Crystal record: Sc2CoZrO6 (Fm-3m)

Sc2CoZrO6 was modelled from La2CoTiO6 (Fm-3m) by replacing Ti by Zr, then replacing La by Sc.

How was it computed?
The DFT code relaxed the cell in PBE, with the DFT code's soft PAW datasets, plane waves to 420 eV, Gaussian smearing of 0.1 eV. A copy was also relaxed with the machine-learned potential MACE-MPA-0.

Computing times, on virtual CPUs of a shared Intel Xeon (Granite Rapids) server
Method | k-points | One run
PBE | 7×7×7 | 49 s on 1 CPU
MACE-MPA-0 | n/a | under 1 s on 1 CPU
One run is the wall time to compute the 10-atom cell from scratch, at fixed geometry with those k-points, plus any analysis of its bands, orbitals and charges, which differs between methods.

A machine-learned potential finds that this structure, once disturbed, distorts and gains at least 712 meV per atom. The density of states is a broadened average over interpolated bands, and can be 20% or more from the value at the Fermi level itself. The orbitals' densities at the program's own Fermi level add up to more than the PBE density of states. Two such values in three are over 10% too low, and some by half. PBE often misses the gap of magnetic compounds like this one. The spins were started parallel, and another order may lie lower.

Where are the atoms?
The crystal is cubic (Fm-3m). Its primitive cell in extended XYZ format, in Å:
10
Lattice="0 3.8549 3.8549 3.8549 0 3.8549 3.8549 3.8549 0" pbc="T T T"
O 3.855 2.019 3.855
O 5.69 3.855 3.855
O 3.855 5.69 3.855
O 2.019 3.855 3.855
O 3.855 3.855 5.69
O 3.855 3.855 2.019
Zr 0 0 0
Co 3.855 3.855 3.855
Sc 5.782 5.782 5.782
Sc 1.927 1.927 1.927

What does the calculation predict?
Property | PBE | MACE-MPA-0
Formation energy (eV/atom) | −2.172 | n/a
Spin moment per atom (μB) | 0.05 | n/a
Volume per atom (Å³) | 11.46 | 11.87
Density of states at E_F (states/eV per atom) | 0.48 | n/a

It has no band gap in PBE, and the states at the Fermi level are mainly Sc d.

What is known of its stability?
At 0 K, MACE-MPA-0 finds it unstable, with imaginary vibration at the zone centre (down to 341i cm⁻¹).